Relaxed structures: InGa3As3Sb

A uniaxial stress strained InGa3As3Sb along [001]. Positive strain is tensile. Indices refer to the conventional cell of the ordered crystal (Cm). The atoms and the rest of the lattice relaxed, so that the only stress is the imposed one.

InGa3As3Sb (Cm), relaxed in r2SCAN (VASP):
{"group": "Cm", "cell": {"a": 13.824, "b": 4.172, "c": 7.233, "beta": 99.79}, "sites": [["As", "2a", 0.0685, 0.5, 0.2038], ["As", "2a", 0.3047, 0.5, 0.939], ["As", "2a", 0.3135, 0, 0.4327], ["Ga", "2a", 0.2496, 0.5, 0.2546], ["Ga", "2a", 0.2574, 0, 0.7477], ["Ga", "2a", 0.4946, 0, 0.4844], ["In", "2a", 0.4976, 0.5, 0.0131], ["Sb", "2a", 0.0641, 0, 0.6748]]}

InGa3As3Sb (Cm), relaxed in PBE+D3 (VASP):
{"group": "Cm", "cell": {"a": 13.903, "b": 4.197, "c": 7.273, "beta": 99.8}, "sites": [["As", "2a", 0.0685, 0.5, 0.2027], ["As", "2a", 0.3047, 0.5, 0.9392], ["As", "2a", 0.3134, 0, 0.4329], ["Ga", "2a", 0.2499, 0.5, 0.255], ["Ga", "2a", 0.2573, 0, 0.748], ["Ga", "2a", 0.4948, 0, 0.4843], ["In", "2a", 0.4974, 0.5, 0.0128], ["Sb", "2a", 0.0639, 0, 0.6752]]}

InGa3As3Sb (Cm), relaxed in LDA (SIESTA):
{"group": "Cm", "cell": {"a": 13.739, "b": 4.147, "c": 7.187, "beta": 99.83}, "sites": [["As", "2a", 0.0684, 0.5, 0.2027], ["As", "2a", 0.3047, 0.5, 0.9393], ["As", "2a", 0.3133, 0, 0.4332], ["Ga", "2a", 0.2499, 0.5, 0.2551], ["Ga", "2a", 0.2573, 0, 0.7482], ["Ga", "2a", 0.4948, 0, 0.4846], ["In", "2a", 0.4975, 0.5, 0.0121], ["Sb", "2a", 0.0641, 0, 0.6749]]}

InGa3As3Sb (Cm), +1.5% uniaxial strain along [001], relaxed in r2SCAN (VASP):
{"group": "Cm", "cell": {"a": 13.782, "b": 4.154, "c": 7.341, "beta": 99.65}, "sites": [["As", "2a", 0.0683, 0.5, 0.2039], ["As", "2a", 0.3045, 0.5, 0.9399], ["As", "2a", 0.3132, 0, 0.4337], ["Ga", "2a", 0.2499, 0.5, 0.2548], ["Ga", "2a", 0.2575, 0, 0.7482], ["Ga", "2a", 0.4949, 0, 0.4829], ["In", "2a", 0.4981, 0.5, 0.0117], ["Sb", "2a", 0.0636, 0, 0.6748]]}

InGa3As3Sb (Cm), +1.5% uniaxial strain along [001], relaxed in PBEsol (GPAW):
{"group": "Cm", "cell": {"a": 13.77, "b": 4.151, "c": 7.335, "beta": 99.71}, "sites": [["As", "2a", 0.0678, 0.5, 0.2022], ["As", "2a", 0.3049, 0.5, 0.9399], ["As", "2a", 0.3129, 0, 0.434], ["Ga", "2a", 0.2502, 0.5, 0.2545], ["Ga", "2a", 0.2573, 0, 0.7482], ["Ga", "2a", 0.4953, 0, 0.484], ["In", "2a", 0.498, 0.5, 0.0111], ["Sb", "2a", 0.0637, 0, 0.676]]}

InGa3As3Sb (Cm), +1.5% uniaxial strain along [001], relaxed in LDA (SIESTA):
{"group": "Cm", "cell": {"a": 13.694, "b": 4.128, "c": 7.294, "beta": 99.68}, "sites": [["As", "2a", 0.0681, 0.5, 0.2032], ["As", "2a", 0.3045, 0.5, 0.9399], ["As", "2a", 0.313, 0, 0.434], ["Ga", "2a", 0.2502, 0.5, 0.2548], ["Ga", "2a", 0.2575, 0, 0.7482], ["Ga", "2a", 0.4951, 0, 0.4836], ["In", "2a", 0.498, 0.5, 0.0109], ["Sb", "2a", 0.0637, 0, 0.6753]]}

InGa3As3Sb (Cm), +3% uniaxial strain along [001], relaxed in r2SCAN (VASP):
{"group": "Cm", "cell": {"a": 13.74, "b": 4.138, "c": 7.45, "beta": 99.56}, "sites": [["As", "2a", 0.068, 0.5, 0.2045], ["As", "2a", 0.3043, 0.5, 0.9402], ["As", "2a", 0.3131, 0, 0.4342], ["Ga", "2a", 0.2502, 0.5, 0.2548], ["Ga", "2a", 0.2575, 0, 0.7483], ["Ga", "2a", 0.4952, 0, 0.4822], ["In", "2a", 0.4986, 0.5, 0.0108], ["Sb", "2a", 0.0631, 0, 0.6751]]}

InGa3As3Sb (Cm), +3% uniaxial strain along [001], relaxed in PBEsol (GPAW):
{"group": "Cm", "cell": {"a": 13.724, "b": 4.133, "c": 7.443, "beta": 99.58}, "sites": [["As", "2a", 0.0675, 0.5, 0.2026], ["As", "2a", 0.3046, 0.5, 0.9404], ["As", "2a", 0.3126, 0, 0.4348], ["Ga", "2a", 0.2505, 0.5, 0.2544], ["Ga", "2a", 0.2575, 0, 0.7483], ["Ga", "2a", 0.4955, 0, 0.4831], ["In", "2a", 0.4984, 0.5, 0.0101], ["Sb", "2a", 0.0633, 0, 0.6764]]}

InGa3As3Sb (Cm), +3% uniaxial strain along [001], relaxed in LDA (SIESTA):
{"group": "Cm", "cell": {"a": 13.65, "b": 4.111, "c": 7.402, "beta": 99.56}, "sites": [["As", "2a", 0.0678, 0.5, 0.2036], ["As", "2a", 0.3042, 0.5, 0.9404], ["As", "2a", 0.3128, 0, 0.4347], ["Ga", "2a", 0.2505, 0.5, 0.2546], ["Ga", "2a", 0.2577, 0, 0.7483], ["Ga", "2a", 0.4953, 0, 0.4827], ["In", "2a", 0.4985, 0.5, 0.0099], ["Sb", "2a", 0.0633, 0, 0.6757]]}

InGa3As3Sb (Cm), +4.5% uniaxial strain along [001], relaxed in r2SCAN (VASP):
{"group": "Cm", "cell": {"a": 13.698, "b": 4.124, "c": 7.558, "beta": 99.5}, "sites": [["As", "2a", 0.0677, 0.5, 0.2044], ["As", "2a", 0.3041, 0.5, 0.9408], ["As", "2a", 0.3129, 0, 0.435], ["Ga", "2a", 0.2506, 0.5, 0.2552], ["Ga", "2a", 0.2575, 0, 0.749], ["Ga", "2a", 0.4956, 0, 0.4809], ["In", "2a", 0.499, 0.5, 0.0096], ["Sb", "2a", 0.0626, 0, 0.6751]]}

InGa3As3Sb (Cm), +4.5% uniaxial strain along [001], relaxed in PBEsol (GPAW):
{"group": "Cm", "cell": {"a": 13.681, "b": 4.115, "c": 7.552, "beta": 99.48}, "sites": [["As", "2a", 0.0673, 0.5, 0.203], ["As", "2a", 0.3043, 0.5, 0.941], ["As", "2a", 0.3124, 0, 0.4355], ["Ga", "2a", 0.2509, 0.5, 0.2544], ["Ga", "2a", 0.2578, 0, 0.7486], ["Ga", "2a", 0.4957, 0, 0.4818], ["In", "2a", 0.4987, 0.5, 0.009], ["Sb", "2a", 0.0629, 0, 0.6767]]}

InGa3As3Sb (Cm), +4.5% uniaxial strain along [001], relaxed in PBE+D3 (VASP):
{"group": "Cm", "cell": {"a": 13.776, "b": 4.144, "c": 7.601, "beta": 99.41}, "sites": [["As", "2a", 0.0676, 0.5, 0.2039], ["As", "2a", 0.304, 0.5, 0.941], ["As", "2a", 0.3127, 0, 0.4351], ["Ga", "2a", 0.2508, 0.5, 0.2549], ["Ga", "2a", 0.2579, 0, 0.7487], ["Ga", "2a", 0.4955, 0, 0.4811], ["In", "2a", 0.4987, 0.5, 0.0092], ["Sb", "2a", 0.0628, 0, 0.676]]}

InGa3As3Sb (Cm), +4.5% uniaxial strain along [001], relaxed in LDA (SIESTA):
{"group": "Cm", "cell": {"a": 13.607, "b": 4.094, "c": 7.51, "beta": 99.45}, "sites": [["As", "2a", 0.0675, 0.5, 0.2039], ["As", "2a", 0.3039, 0.5, 0.9411], ["As", "2a", 0.3125, 0, 0.4354], ["Ga", "2a", 0.2508, 0.5, 0.2547], ["Ga", "2a", 0.258, 0, 0.7486], ["Ga", "2a", 0.4955, 0, 0.4815], ["In", "2a", 0.4988, 0.5, 0.0087], ["Sb", "2a", 0.063, 0, 0.676]]}

InGa3As3Sb (Cm), +4.5% uniaxial strain along [001], other dimensions held, relaxed in r2SCAN (VASP):
{"group": "Cm", "cell": {"a": 13.842, "b": 4.172, "c": 7.558, "beta": 100.23}, "sites": [["As", "2a", 0.0676, 0.5, 0.2045], ["As", "2a", 0.3044, 0.5, 0.9405], ["As", "2a", 0.3131, 0, 0.4345], ["Ga", "2a", 0.2502, 0.5, 0.255], ["Ga", "2a", 0.2574, 0, 0.7486], ["Ga", "2a", 0.4956, 0, 0.4814], ["In", "2a", 0.4989, 0.5, 0.01], ["Sb", "2a", 0.0628, 0, 0.6753]]}

InGa3As3Sb (Cm), +4.5% uniaxial strain along [001], other dimensions held, relaxed in PBEsol (GPAW):
{"group": "Cm", "cell": {"a": 13.835, "b": 4.17, "c": 7.552, "beta": 100.3}, "sites": [["As", "2a", 0.0672, 0.5, 0.203], ["As", "2a", 0.3047, 0.5, 0.9408], ["As", "2a", 0.3127, 0, 0.4352], ["Ga", "2a", 0.2506, 0.5, 0.2543], ["Ga", "2a", 0.2575, 0, 0.7485], ["Ga", "2a", 0.4958, 0, 0.4821], ["In", "2a", 0.4986, 0.5, 0.0094], ["Sb", "2a", 0.063, 0, 0.6767]]}

InGa3As3Sb (Cm), +4.5% uniaxial strain along [001], other dimensions held, relaxed in LDA (SIESTA):
{"group": "Cm", "cell": {"a": 13.758, "b": 4.147, "c": 7.51, "beta": 100.27}, "sites": [["As", "2a", 0.0674, 0.5, 0.204], ["As", "2a", 0.3043, 0.5, 0.9408], ["As", "2a", 0.3128, 0, 0.435], ["Ga", "2a", 0.2505, 0.5, 0.2546], ["Ga", "2a", 0.2577, 0, 0.7484], ["Ga", "2a", 0.4956, 0, 0.4819], ["In", "2a", 0.4987, 0.5, 0.0092], ["Sb", "2a", 0.063, 0, 0.6761]]}
